Relaxed structures: TiRh3

In TiRh3, every Ti atom was replaced by Sc or Zr. Each began in the structure of TiRh3, and the atoms and the lattice relaxed within its symmetry.

TiRh3 (Pm-3m), relaxed in vdW-DF3-opt2 (Quantum ESPRESSO):
{"group": "Pm-3m", "cell": {"a": 3.822}, "sites": [["Rh", "3c", 0, 0.5, 0.5], ["Ti", "1a", 0, 0, 0]]}

TiRh3 (Pm-3m), relaxed in SCAN (GPAW):
{"group": "Pm-3m", "cell": {"a": 3.817}, "sites": [["Rh", "3c", 0, 0.5, 0.5], ["Ti", "1a", 0, 0, 0]]}

ScRh3 (Pm-3m), relaxed in vdW-DF3-opt2 (Quantum ESPRESSO):
{"group": "Pm-3m", "cell": {"a": 3.895}, "sites": [["Rh", "3c", 0, 0.5, 0.5], ["Sc", "1a", 0, 0, 0]]}

ScRh3 (Pm-3m), relaxed in SCAN (GPAW):
{"group": "Pm-3m", "cell": {"a": 3.896}, "sites": [["Rh", "3c", 0, 0.5, 0.5], ["Sc", "1a", 0, 0, 0]]}

ScRh3 (Pm-3m), relaxed in HSE06 (our DFT code):
{"group": "Pm-3m", "cell": {"a": 3.883}, "sites": [["Rh", "3c", 0, 0.5, 0.5], ["Sc", "1a", 0, 0, 0]]}

ZrRh3 (Pm-3m), relaxed in vdW-DF3-opt2 (Quantum ESPRESSO):
{"group": "Pm-3m", "cell": {"a": 3.931}, "sites": [["Rh", "3c", 0, 0.5, 0.5], ["Zr", "1a", 0, 0, 0]]}

ZrRh3 (Pm-3m), relaxed in SCAN (GPAW):
{"group": "Pm-3m", "cell": {"a": 3.925}, "sites": [["Rh", "3c", 0, 0.5, 0.5], ["Zr", "1a", 0, 0, 0]]}

ZrRh3 (Pm-3m), held on the lattice of TiRh3, relaxed in r2SCAN (our DFT code):
{"group": "Pm-3m", "cell": {"a": 3.821}, "sites": [["Rh", "3c", 0, 0.5, 0.5], ["Zr", "1a", 0, 0, 0]]}

ZrRh3 (Pm-3m), held on the lattice of TiRh3, relaxed in PBEsol (our DFT code):
{"group": "Pm-3m", "cell": {"a": 3.8}, "sites": [["Rh", "3c", 0, 0.5, 0.5], ["Zr", "1a", 0, 0, 0]]}

ZrRh3 (Pm-3m), held on the lattice of TiRh3, relaxed in vdW-DF3-opt2 (Quantum ESPRESSO):
{"group": "Pm-3m", "cell": {"a": 3.822}, "sites": [["Rh", "3c", 0, 0.5, 0.5], ["Zr", "1a", 0, 0, 0]]}

ZrRh3 (Pm-3m), held on the lattice of TiRh3, relaxed in SCAN (GPAW):
{"group": "Pm-3m", "cell": {"a": 3.817}, "sites": [["Rh", "3c", 0, 0.5, 0.5], ["Zr", "1a", 0, 0, 0]]}

ZrRh3 (Pm-3m), held on the lattice of TiRh3, relaxed in HSE06 (our DFT code):
{"group": "Pm-3m", "cell": {"a": 3.802}, "sites": [["Rh", "3c", 0, 0.5, 0.5], ["Zr", "1a", 0, 0, 0]]}
